Relaxed structures: Ga4Te2SeS

In a sheet of Ga4Te2SeS, a fraction x of the Ga atoms was replaced by Al. Every composition used one cell of 8 atoms with 4 of these sites, and the atoms and the in-plane lattice relaxed.

A sheet of AlGa3Te2SeS, relaxed in PBEsol (VASP):
8
Lattice="3.8716 0 0 0 6.6383 0 0 0 18.2181" pbc="T T F"
Te 0 4.375 6.517
Se 1.936 1.033 6.783
Ga 1.936 3.224 7.853
Ga 0 6.619 7.945
Ga 1.936 3.312 10.288
Al 0 6.458 10.419
S 0 4.338 11.298
Te 1.936 1.052 11.726

A sheet of Al2Ga2Te2SeS, relaxed in PBEsol (VASP):
8
Lattice="3.8772 0 0 0 6.6413 0 0 0 18.2556" pbc="T T F"
Te 0 4.401 6.5
Se 1.939 1.016 6.807
Al 1.939 3.21 7.801
Ga 0 6.616 8.001
Ga 1.939 3.332 10.291
Al 0 6.45 10.483
S 0 4.333 11.345
Te 1.939 1.066 11.749

A sheet of Al3GaTe2SeS, relaxed in PBEsol (VASP):
8
Lattice="3.848 0 0 0 6.6272 0 0 0 18.2931" pbc="T T F"
Te 0 4.329 6.47
Se 1.924 1.048 6.827
Al 1.924 3.246 7.928
Al 0 6.564 7.873
Ga 0 6.476 10.358
Al 1.924 3.347 10.495
S 0 4.351 11.415
Te 1.924 0.999 11.763

A sheet of Al4Te2SeS, relaxed in PBEsol (VASP):
8
Lattice="3.8512 0 0 0 6.6218 0 0 0 18.3306" pbc="T T F"
Te 0 4.341 6.481
Se 1.926 1.042 6.804
Al 1.926 3.228 7.9
Al 0 6.581 7.898
Al 1.926 3.333 10.472
Al 0 6.449 10.463
S 0 4.334 11.429
Te 1.926 1.027 11.831
